Relaxed structures: Cs2NiP2S6

One point defect at a time was put into Cs2NiP2S6: P vacancy; S-on-P antisite; P-on-Ni antisite. The perfect cell has 44 atoms. Its lattice was held, and the atoms relaxed.

Cs2NiP2S6 (P21/c), spin-polarized, relaxed in HSE06:
{"group": "P2_1/c", "cell": {"a": 5.997, "b": 12.983, "c": 9.532, "beta": 124.09}, "sites": [["Cs", "4e", 0.2963, 0.172, 0.5304], ["Ni", "2a", 0, 0, 0], ["P", "4e", 0.3395, 0.5374, 0.3824], ["S", "4e", 0.0382, 0.0669, 0.7706], ["S", "4e", 0.2089, 0.6535, 0.4602], ["S", "4e", 0.4714, 0.0729, 0.2306]]}

Cs2NiP2S6 (P21/c), spin-polarized, relaxed in PBEsol:
{"group": "P2_1/c", "cell": {"a": 5.85, "b": 12.622, "c": 9.257, "beta": 124.61}, "sites": [["Cs", "4e", 0.3, 0.1729, 0.5325], ["Ni", "2a", 0, 0, 0], ["P", "4e", 0.3336, 0.5384, 0.3782], ["S", "4e", 0.0221, 0.0697, 0.7636], ["S", "4e", 0.2006, 0.6575, 0.4605], ["S", "4e", 0.4603, 0.0725, 0.2321]]}

A neutral P vacancy in Cs2NiP2S6 (P21/c), 44-atom cell, spin-polarized, relaxed in HSE06:
43
Lattice="5.4273 0 -7.836 6.5657 0 7.9654 -5.9965 -12.9828 -0.0647" pbc="T T T"
S 1.034 -11.976 -6.164
S 4.006 -0.825 -6.073
Cs 7.137 -2.279 -4.182
S 3.934 -4.665 -4.118
Cs -1.569 -10.857 -3.766
Ni 2.869 -6.681 -3.714
S 1.602 -8.629 -3.461
P 0.197 -7.214 -3.154
P 6.136 -6.905 -2.99
S 1.25 -5.635 -2.469
S -1.372 -7.667 -1.992
S 7.249 -5.52 -2.018
S 4.549 -7.498 -1.914
S 1.528 -12.121 -1.845
S 4.472 -0.937 -1.82
P 2.722 -0.464 -0.959
P 8.721 -0.478 -0.865
Cs -1.546 -4.239 -0.436
S 1.512 -1.96 -0.345
Cs 4.384 -4.173 -0.226
S 7.517 -1.978 -0.241
Ni 0.042 -12.954 -0.05
Cs 7.642 -8.842 0.02
S -1.427 -10.947 0.185
S 4.556 -10.949 0.319
Cs 1.623 -8.658 0.321
P -2.632 -12.438 0.825
P 3.364 -12.465 0.925
S 1.201 -5.302 1.713
S 1.612 -12.007 1.79
S 4.554 -0.791 1.81
S -1.362 -7.49 2.313
S 6.174 -6.957 2.779
S 4.37 -5.969 2.869
P -0.148 -5.993 2.97
S 4.729 -4.016 3.291
Cs 7.699 -2.212 3.681
Cs -0.936 -10.761 4.201
S 1.901 -8.412 4.205
Ni 3.501 -6.762 4.819
S 2.092 -12.106 6.014
S 5.054 -0.928 6.115
Ni 0.614 -12.95 7.849

A neutral P vacancy in Cs2NiP2S6 (P21/c), 44-atom cell, spin-polarized, relaxed in PBEsol (doubtful):
43
Lattice="5.3167 0 -7.5775 6.3826 0 7.6692 -5.8497 -12.622 -0.0459" pbc="T T T"
S 0.937 -11.676 -5.914
S 3.93 -0.906 -5.83
Cs 6.806 -2.107 -4.102
S 3.817 -4.573 -4.028
Ni 2.82 -6.515 -3.674
Cs -1.578 -10.56 -3.618
S 1.627 -8.407 -3.434
P 0.326 -6.89 -3.056
P 6.097 -6.748 -2.815
S 1.514 -5.505 -2.179
S -1.359 -7.292 -2.081
S 1.385 -11.792 -1.845
S 4.561 -7.504 -1.797
S 7.116 -5.303 -1.811
S 4.34 -0.919 -1.847
P 2.572 -0.487 -0.986
P 8.427 -0.541 -0.901
Cs 4.195 -4.016 -0.447
S 1.364 -1.994 -0.361
S 7.192 -2.023 -0.266
Cs -1.569 -4.149 -0.219
Ni 5.84 -0.026 -0.005
Cs 7.514 -8.593 0.1
S -1.366 -10.657 0.213
Cs 1.555 -8.533 0.201
S 4.448 -10.661 0.279
P -2.604 -12.144 0.835
P 3.243 -12.17 0.909
S 1.293 -5.165 1.584
S 1.475 -11.717 1.757
S 4.438 -0.906 1.762
S -1.326 -7.343 2.214
S 6.424 -6.183 2.577
S 4.401 -5.659 2.57
P -0.055 -5.858 2.855
Cs 7.391 -2.21 3.537
S 4.294 -4.049 3.843
Cs -0.967 -10.586 4.041
S 2.208 -8.006 4.049
Ni 3.426 -6.074 4.428
S 1.885 -11.749 5.758
S 4.881 -1.023 5.846
Ni 6.368 -0.017 7.612

A neutral P vacancy in Cs2NiP2S6 (P21/c), 44-atom cell, spin-polarized, relaxed in r2SCAN:
43
Lattice="5.4598 0 -7.7624 6.447 0 7.7809 -5.9534 -12.8616 -0.0093" pbc="T T T"
S 1.111 -11.868 -6.043
S 4.075 -0.853 -6.002
Cs 7.057 -2.201 -4.173
S 3.866 -4.663 -4.106
Ni 2.789 -6.591 -3.821
Cs -1.561 -10.71 -3.714
S 1.672 -8.524 -3.5
P 0.24 -7.124 -3.153
P 6.151 -6.885 -2.916
S 1.357 -5.592 -2.441
S -1.335 -7.553 -1.98
S 7.261 -5.448 -1.999
S 1.486 -11.985 -1.865
S 4.431 -0.945 -1.868
S 4.66 -7.545 -1.777
P 2.686 -0.474 -0.987
P 8.642 -0.479 -0.962
Cs -1.568 -4.212 -0.4
S 1.479 -1.973 -0.356
Cs 4.352 -4.156 -0.26
S 7.432 -1.977 -0.322
Ni 0.044 -12.841 -0.054
Cs 7.674 -8.718 0.027
S -1.381 -10.845 0.202
Cs 1.651 -8.563 0.236
S 4.553 -10.839 0.265
P 3.358 -12.352 0.887
P -2.593 -12.334 0.855
S 1.155 -5.25 1.692
S 1.613 -11.883 1.767
S 4.551 -0.828 1.764
S -1.435 -7.439 2.288
S 6.088 -6.804 2.585
S 4.229 -5.901 2.78
P -0.18 -5.964 2.954
S 4.574 -3.99 3.392
Cs 7.597 -2.195 3.563
Cs -0.957 -10.671 4.123
S 1.931 -8.331 4.125
Ni 3.437 -6.614 4.684
S 1.976 -11.98 5.882
S 4.934 -0.94 5.929
Ni 0.541 -12.838 7.717

A neutral S-on-P antisite in Cs2NiP2S6 (P21/c), 44-atom cell, spin-polarized, relaxed in HSE06:
44
Lattice="5.4273 0 -7.836 6.5657 0 7.9654 -5.9965 -12.9828 -0.0647" pbc="T T T"
S 0.992 -12.023 -6.086
S 3.955 -0.855 -6.051
S 4.067 -4.487 -4.203
Cs 7.021 -2.255 -4.152
Ni 2.751 -6.523 -3.868
Cs -1.67 -10.78 -3.71
S 1.294 -8.536 -3.589
P 6.086 -6.885 -3.104
P 0.148 -7.115 -2.792
S 4.355 -7.382 -2.16
S 1.286 -5.633 -2.102
S 7.259 -5.565 -2.132
S -1.549 -7.561 -1.936
S 1.473 -12.107 -1.803
S 4.433 -0.943 -1.767
P 2.679 -0.482 -0.906
P 8.67 -0.478 -0.845
Cs -1.605 -4.242 -0.27
S 1.475 -1.989 -0.314
Cs 4.423 -4.29 -0.189
S 7.466 -1.984 -0.235
Ni -0.003 -12.977 -0.004
Cs 7.551 -8.733 0.177
S -1.472 -10.986 0.296
S 4.52 -10.973 0.357
Cs 1.599 -8.69 0.391
P -2.679 -12.49 0.896
P 3.32 -12.486 0.955
S 1.337 -5.277 1.714
S 1.571 -12.036 1.832
S 4.514 -0.862 1.864
S -1.337 -7.352 2.119
S 4.785 -7.408 2.299
S 7.659 -5.629 2.284
P -0.121 -5.911 2.879
S 5.966 -6.101 3.213
S 4.794 -4.593 3.755
Cs 7.674 -2.202 3.765
Cs -1.052 -10.711 4.194
S 1.823 -8.443 4.188
Ni 3.42 -6.612 4.196
S 2.049 -12.109 6.091
S 4.996 -0.934 6.125
Ni 0.572 -12.975 7.889

A neutral S-on-P antisite in Cs2NiP2S6 (P21/c), 44-atom cell, spin-polarized, relaxed in PBEsol:
44
Lattice="5.3167 0 -7.5775 6.3826 0 7.6692 -5.8497 -12.622 -0.0459" pbc="T T T"
S 0.921 -11.685 -5.855
S 3.928 -0.875 -5.795
S 3.939 -4.315 -4.065
Cs 6.865 -2.182 -4.037
Ni 2.656 -6.335 -3.764
Cs -1.606 -10.471 -3.559
S 1.319 -8.355 -3.455
P 5.95 -6.708 -2.978
P 0.162 -6.933 -2.642
S 4.209 -7.189 -2.057
S 1.318 -5.439 -1.979
S 7.168 -5.38 -2.048
S -1.627 -7.312 -1.904
S 1.386 -11.731 -1.791
S 4.393 -0.922 -1.725
P 2.599 -0.481 -0.908
P 8.445 -0.475 -0.867
Cs -1.574 -4.11 -0.279
S 1.39 -1.986 -0.295
Cs 4.309 -4.156 -0.182
S 7.231 -1.98 -0.247
Ni -0.004 -12.617 -0.001
Cs 7.367 -8.504 0.192
S -1.387 -10.627 0.288
S 4.458 -10.62 0.339
Cs 1.583 -8.471 0.348
P -2.602 -12.129 0.907
P 3.247 -12.132 0.951
S 1.357 -5.124 1.605
S 1.457 -11.708 1.784
S 4.456 -0.871 1.844
S -1.356 -7.191 1.995
S 4.569 -7.232 2.169
S 7.585 -5.482 2.17
P -0.137 -5.74 2.746
S 5.826 -5.91 3.03
S 4.568 -4.436 3.606
Cs 7.448 -2.17 3.606
S 1.846 -8.237 4.033
Ni 3.374 -6.417 4.024
Cs -1.037 -10.411 4.057
S 1.921 -11.738 5.825
S 4.923 -0.902 5.885
Ni 0.53 -12.616 7.614

A neutral S-on-P antisite in Cs2NiP2S6 (P21/c), 44-atom cell, spin-polarized, relaxed in r2SCAN:
44
Lattice="5.4598 0 -7.7624 6.447 0 7.7809 -5.9534 -12.8616 -0.0093" pbc="T T T"
S 1.069 -11.892 -5.968
S 4.029 -0.866 -5.966
S 4.067 -4.429 -4.164
Cs 7.034 -2.221 -4.138
Ni 2.737 -6.453 -3.852
Cs -1.636 -10.681 -3.646
S 1.332 -8.483 -3.542
P 6.09 -6.839 -3.08
P 0.194 -7.068 -2.706
S 4.377 -7.343 -2.122
S 7.295 -5.511 -2.142
S 1.34 -5.572 -2.044
S -1.568 -7.463 -1.937
S 1.43 -11.981 -1.814
S 4.389 -0.957 -1.805
P 2.642 -0.488 -0.929
P 8.59 -0.482 -0.925
Cs -1.61 -4.204 -0.264
S 1.444 -1.993 -0.306
S 7.388 -1.986 -0.29
Cs 4.398 -4.252 -0.202
Ni -0.003 -12.857 -0.004
Cs 7.496 -8.641 0.142
S -1.439 -10.862 0.292
S 4.51 -10.855 0.302
Cs 1.602 -8.618 0.351
P -2.642 -12.364 0.922
P 3.312 -12.366 0.926
S 1.317 -5.237 1.68
S 1.57 -11.911 1.819
S 4.515 -0.864 1.823
S -1.384 -7.3 2.073
S 7.577 -5.531 2.123
S 4.654 -7.329 2.172
P -0.161 -5.858 2.831
S 5.879 -6.011 3.058
S 4.663 -4.521 3.638
Cs 7.586 -2.194 3.653
Cs -1.098 -10.622 4.123
S 1.824 -8.374 4.107
Ni 3.405 -6.551 4.11
S 1.929 -11.987 5.953
S 4.875 -0.944 5.951
Ni 0.496 -12.856 7.763

A neutral P-on-Ni antisite in Cs2NiP2S6 (P21/c), 44-atom cell, spin-polarized, relaxed in HSE06:
44
Lattice="5.4273 0 -7.836 6.5657 0 7.9654 -5.9965 -12.9828 -0.0647" pbc="T T T"
S 3.616 -1.029 -5.856
S 1.39 -11.94 -5.833
Cs 7.096 -2.186 -4.268
S 4.181 -4.498 -4.201
Ni 2.701 -6.471 -3.902
Cs -1.578 -10.716 -3.718
S 1.234 -8.454 -3.629
P 0.017 -6.957 -3.022
P 6.017 -6.994 -2.932
S -1.721 -7.434 -2.144
S 4.26 -7.442 -2.073
S 1.209 -5.598 -2.123
S 7.232 -5.639 -2.053
S 4.15 -0.925 -2.116
S 1.527 -11.98 -1.836
P 2.679 -0.655 -0.825
P 8.472 -0.348 -0.665
S 7.458 -2.046 -0.463
S 1.673 -2.282 -0.267
Ni 5.944 -0.118 -0.346
Cs -1.639 -4.268 -0.206
Cs 4.531 -4.245 -0.208
P 11.806 -0.009 -0.058
S -1.441 -11.024 0.021
Cs 1.504 -8.625 0.169
S 4.683 -11.193 0.313
Cs 7.723 -8.713 0.398
P -2.502 -12.511 0.863
P 3.249 -12.488 1.205
S 4.79 -0.866 1.695
S -1.267 -7.352 2.136
S 4.743 -7.369 2.182
S 1.696 -5.569 2.155
S 7.67 -5.507 2.217
S 1.992 -11.421 2.251
P -0.048 -6.012 3.039
P 5.926 -5.998 3.078
S 4.697 -4.514 3.687
Cs -1.163 -10.699 3.931
Cs 7.53 -2.284 3.947
Ni 3.254 -6.512 3.982
S 1.785 -8.504 4.305
S 1.826 -12.228 6.297
S 4.965 -0.818 6.298

A neutral P-on-Ni antisite in Cs2NiP2S6 (P21/c), 44-atom cell, spin-polarized, relaxed in PBEsol:
44
Lattice="5.3167 0 -7.5775 6.3826 0 7.6692 -5.8497 -12.622 -0.0459" pbc="T T T"
S 3.699 -0.996 -5.703
S 1.367 -11.564 -5.591
S 4.045 -4.305 -4.074
Cs 6.978 -2.144 -4.077
Ni 2.647 -6.284 -3.783
Cs -1.524 -10.418 -3.586
S 1.274 -8.27 -3.51
P 0.049 -6.777 -2.883
P 5.897 -6.795 -2.82
S -1.738 -7.231 -2.059
S 4.125 -0.983 -2.064
S 4.096 -7.225 -2.009
S 1.25 -5.408 -1.994
S 1.388 -11.716 -1.928
S 7.115 -5.427 -1.948
P 2.592 -0.577 -0.873
P 8.165 -0.373 -0.653
S 7.203 -2.123 -0.453
Ni 5.798 -0.201 -0.411
S 1.464 -2.141 -0.259
Cs -1.616 -4.164 -0.242
Cs 4.31 -4.133 -0.24
S -1.24 -10.735 0.024
P 11.528 -0.007 -0.026
Cs 1.524 -8.432 0.229
S 4.488 -10.739 0.279
Cs 7.538 -8.474 0.35
P -2.407 -12.158 0.857
P 3.144 -12.096 1.184
S 4.73 -0.928 1.609
S -1.288 -7.174 2.007
S 4.574 -7.186 2.037
S 1.725 -5.399 2.061
S 7.562 -5.348 2.115
S 1.865 -11.189 2.355
P -0.065 -5.818 2.896
P 5.772 -5.813 2.927
S 4.536 -4.33 3.554
Cs 7.354 -2.169 3.742
Ni 3.174 -6.318 3.838
Cs -1.142 -10.411 3.923
S 1.785 -8.303 4.14
S 1.788 -11.748 5.985
S 4.814 -0.838 6.055

A neutral P-on-Ni antisite in Cs2NiP2S6 (P21/c), 44-atom cell, spin-polarized, relaxed in r2SCAN:
44
Lattice="5.4598 0 -7.7624 6.447 0 7.7809 -5.9534 -12.8616 -0.0093" pbc="T T T"
S 3.677 -1.024 -5.782
S 1.514 -11.783 -5.7
S 4.174 -4.427 -4.166
Cs 7.104 -2.159 -4.242
Ni 2.726 -6.406 -3.872
Cs -1.516 -10.615 -3.666
S 1.298 -8.392 -3.596
P 0.084 -6.9 -2.96
P 6.04 -6.925 -2.925
S -1.651 -7.381 -2.068
S 4.287 -7.385 -2.053
S 7.256 -5.561 -2.056
S 1.281 -5.531 -2.073
S 4.135 -0.949 -2.11
S 1.433 -11.912 -1.936
P 2.646 -0.639 -0.84
P 8.27 -0.352 -0.699
S 7.353 -2.124 -0.561
Ni 5.92 -0.174 -0.451
S 1.62 -2.247 -0.254
P 5.719 -12.854 -0.217
Cs -1.602 -4.222 -0.202
Cs 4.469 -4.234 -0.247
S -1.347 -10.927 0.026
Cs 1.522 -8.557 0.175
S 4.579 -11.031 0.257
Cs 7.652 -8.629 0.294
P -2.447 -12.376 0.895
P 3.184 -12.363 1.191
S 4.819 -0.882 1.611
S -1.309 -7.292 2.086
S 4.654 -7.31 2.077
S 1.651 -5.489 2.081
S 7.585 -5.435 2.085
S 1.926 -11.34 2.281
P -0.09 -5.939 2.976
P 5.846 -5.932 2.962
S 4.617 -4.452 3.596
Cs 7.428 -2.229 3.816
Ni 3.209 -6.443 3.893
Cs -1.149 -10.608 3.988
S 1.774 -8.432 4.212
S 1.736 -12.063 6.139
S 4.803 -0.83 6.125
